Computed properties of SrPtCuAs2 (P4/nmm)

The starting structure is a calculated one from the Open Quantum Materials Database.

r2SCAN: meta-GGA DFT (our DFT code), gave the structure
PBEsol: plane-wave DFT (our DFT code), relaxed for itself
PET-MAD-S 1.6: machine-learned potential, relaxed for itself

Computing times, on virtual CPUs of a shared AMD EPYC server
Method | k-points | One run
r2SCAN (our DFT code) | 7×7×3 | 54 s on 1 CPU
r2SCAN (VASP) | 7×7×3 | not given
PBEsol (our DFT code) | 7×7×3 | 35 s on 1 CPU
r2SCAN+SOC (our DFT code) | 7×7×3 | 83 s on 2 CPUs
HSE06 (our DFT code) | 7×7×3 | 1.9 min on 6 CPUs
PET-MAD-S 1.6 | n/a | under 1 s on 1 CPU
One run is the wall time to compute the 10-atom cell from scratch, at fixed geometry with those k-points, plus any analysis of its bands, orbitals and charges, which differs between methods.

The density of states is a broadened average over interpolated bands, and can be 20% or more from the value at the Fermi level itself.

The crystal is tetragonal (P4/nmm). Its primitive cell in extended XYZ format, in Å:
10
Lattice="4.3959 0 0 0 4.3959 0 0 0 10.104" pbc="T T T"
Cu 0 0 0
Cu 2.198 2.198 0
As 0 0 5.052
As 2.198 2.198 5.052
As 2.198 0 8.813
As 0 2.198 1.291
Sr 2.198 0 2.491
Sr 0 2.198 7.613
Pt 2.198 0 6.282
Pt 0 2.198 3.822

At 0 K, PBEsol finds no imaginary vibration at the zone centre, though PET-MAD-S 1.6 finds it unstable, with imaginary vibration at the zone centre (down to 27i cm⁻¹).

Property | r2SCAN | PBEsol | PET-MAD-S 1.6
Formation energy (eV/atom) | −0.767 | −0.698 | −0.747
Volume per atom (Å³) | 19.52 | 19.05 | 19.62
Bulk modulus (GPa) | n/a | 99 | n/a
Density of states at E_F (states/eV per atom) | 0.24 | 0.24 | n/a
Shear modulus (GPa) | n/a | 39 | n/a
Debye temperature from elasticity (K) | n/a | 264 | n/a
Highest phonon at Γ (cm⁻¹) | n/a | 217 | 202

It has no band gap in r2SCAN, and the states at the Fermi level are mainly As p and Pt d. It has none in HSE06 either.